Cs2K2AgAuSb2 (P-1)

Cs2K2AgAuSb2 was derived from CsKAgSb (P21/m) by replacing 50% of the Ag by Au in an ordered pattern.

r2SCAN: meta-GGA DFT (our DFT code), gave the structure
HSE06: hybrid DFT (our DFT code), at the r2SCAN geometry
PBEsol: plane-wave DFT (our DFT code), relaxed for itself
DD-PBE0: dielectric-dependent hybrid DFT (VASP), at the r2SCAN geometry

Computing times, on virtual CPUs of a shared AMD EPYC server
Method | k-points | One run
r2SCAN (our DFT code) | 4×4×4 | 97 s on 1 CPU
PBEsol (our DFT code) | 4×4×4 | 56 s on 1 CPU
r2SCAN+D3(BJ)-ATM (our DFT code) | 4×4×4 | 48 s on 1 CPU
DD-PBE0 (VASP) | 3×3×2 | not given
HSE06 (our DFT code) | 3×3×2 | 65 s on 1 CPU
One run is the wall time to compute the 8-atom cell from scratch, at fixed geometry with those k-points, plus any analysis of its bands, orbitals and charges, which differs between methods. One run of DD-PBE0 (VASP) leaves out the run for its permittivity.

Spin-orbit coupling is left out of the properties listed below, though the crystal holds Sb. DD-PBE0 is a dielectric-dependent global hybrid on PBE, whose share of exact exchange is 1/ε∞. By the cell's electronic permittivity in r2SCAN, 1/ε∞ is 15.5%.

The crystal is triclinic (P-1). Its primitive cell in POSCAR format:
Cs2K2AgAuSb2
1.0
6.4163 -0.0291 -0.1198
-0.0285 6.5629 -0.0089
-2.2189 -0.0002 7.2236
K Au Ag Sb Cs
2 1 1 2 2
Direct
0.801 0.749 0.5235
0.199 0.251 0.4765
0 0.5 0
0 0 0
0.2097 0.749 0.2787
0.7903 0.251 0.7213
0.4431 0.7445 0.8368
0.5569 0.2555 0.1632

At 0 K, r2SCAN finds no imaginary vibration at the zone centre.

Band gap (eV): r2SCAN gives 1.13, HSE06 gives 1.38, PBEsol gives 0.92, DD-PBE0 gives 1.56
Formation energy (eV/atom): r2SCAN gives −0.570, PBEsol gives −0.434
Volume per atom (Å³): r2SCAN gives 37.80, PBEsol gives 36.17
Bulk modulus (GPa): PBEsol gives 18
Harmonic-mean electron mass (m_e): r2SCAN gives 0.364, PBEsol gives 0.333
Harmonic-mean hole mass (m_e): r2SCAN gives 3.16, PBEsol gives 1.57

In r2SCAN the valence edge is mainly Sb p. HLE16 in the program VASP disagrees on the harmonic-mean electron mass, giving 0.544 m_e. The machine-learned potential SevenNet-0 has no result, as it relaxes the crystal to another structure.